CdMg4ZnO6 (P1)

CdMg4ZnO6 was derived from CdZn5O6 (R3; itself made from ZnO by substitution) by replacing 80% of the Zn by Mg in an ordered pattern.

The geometry is from PBEsol (VASP, 520 eV cutoff). Single-point runs followed with the hybrid HSE06@PBE (GPAW). Values from the machine-learned potential MACE-MPA-0 follow a separate relaxation.

Computing times, on virtual CPUs of a shared server
Method | k-points | One run
PBEsol (VASP) | 5×5×5 | not given
r2SCAN (VASP) | 5×5×5 | not given
HSE06@PBE (GPAW) | 3×3×3 | 6 min on 4 CPUs
MACE-MPA-0 | n/a | under 1 s on 1 CPU
One run is the wall time to compute the 12-atom cell from scratch, at fixed geometry with those k-points, plus any analysis of its bands, orbitals and charges, which differs between methods.

Band gap (eV): PBEsol gives 1.94, HSE06@PBE gives 3.58
Formation energy (eV/atom): PBEsol gives −2.218, MACE-MPA-0 gives −2.286
Volume per atom (Å³): PBEsol gives 12.51, MACE-MPA-0 gives 12.85
Bulk modulus (GPa): MACE-MPA-0 gives 107
Harmonic-mean electron mass (m_e): PBEsol gives 0.288
Harmonic-mean hole mass (m_e): PBEsol gives 1.13

In PBEsol the gap is direct; the valence edge is mainly O p.

At 0 K, MACE-MPA-0 finds no imaginary vibration at the zone centre.

data_CdMg4ZnO6
_symmetry_space_group_name_H-M 'P1'
_symmetry_Int_Tables_number 1
_cell_length_a 5.757
_cell_length_b 5.759
_cell_length_c 6.183
_cell_angle_alpha 62.32
_cell_angle_beta 62.47
_cell_angle_gamma 60.1
loop_
_atom_site_label
_atom_site_fract_x
_atom_site_fract_y
_atom_site_fract_z
O1 0.0348 0.035 0.8933
O2 0.5113 0.2363 0.3709
O3 0.6967 0.6964 0.9109
O4 0.2344 0.8777 0.3793
O5 0.3749 0.378 0.8708
O6 0.8791 0.5085 0.3779
Mg1 0.1664 0.1639 0.5086
Mg2 0.662 0.3353 0.9952
Zn1 0.3346 0.0078 0.998
Mg3 0.5043 0.5012 0.4883
Mg4 0.0062 0.6598 0.9999
Cd1 0.8348 0.8394 0.4888